Relaxed structures: CuHfF6

Shear strain was applied to CuHfF6 between [100] and [010]. The strain is the decrease of the right angle between them, in hundredths of a radian. Indices refer to the conventional cell of the ordered crystal (P-1). On the cubic axes of the simpler crystal in which Cu and Hf aren't told apart, [010] is of the type <110> and [100] is of the type <110>. Only the atoms relaxed in the strained cells.

CuHfF6 (P-1), +1.5% shear strain between [100] and [010], relaxed in PBEsol (Quantum ESPRESSO):
{"group": "P-1", "cell": {"a": 5.604, "b": 5.612, "c": 5.616, "alpha": 119.48, "beta": 119.62, "gamma": 90.66}, "sites": [["Cu", "1a", 0, 0, 0], ["F", "2i", 0.2201, 0.2417, 0.5054], ["F", "2i", 0.2637, 0.762, 0.021], ["F", "2i", 0.2687, 0.273, 0.0441], ["Hf", "1e", 0.5, 0.5, 0]]}

CuHfF6 (P-1), +3% shear strain between [100] and [010], relaxed in PBEsol (Quantum ESPRESSO):
{"group": "P-1", "cell": {"a": 5.584, "b": 5.591, "c": 5.617, "alpha": 119.11, "beta": 119.25, "gamma": 91.09}, "sites": [["Cu", "1a", 0, 0, 0], ["F", "2i", 0.2259, 0.7227, 0.0025], ["F", "2i", 0.2367, 0.2386, 0.5075], ["F", "2i", 0.291, 0.2366, 0.0324], ["Hf", "1e", 0.5, 0.5, 0]]}

CuHfF6 (P-1), +4.5% shear strain between [100] and [010], relaxed in PBEsol (Quantum ESPRESSO):
{"group": "P-1", "cell": {"a": 5.563, "b": 5.57, "c": 5.618, "alpha": 118.74, "beta": 118.88, "gamma": 91.53}, "sites": [["Cu", "1a", 0, 0, 0], ["F", "2i", 0.2194, 0.7158, 0.999], ["F", "2i", 0.2413, 0.2396, 0.511], ["F", "2i", 0.2943, 0.2293, 0.031], ["Hf", "1e", 0.5, 0.5, 0]]}
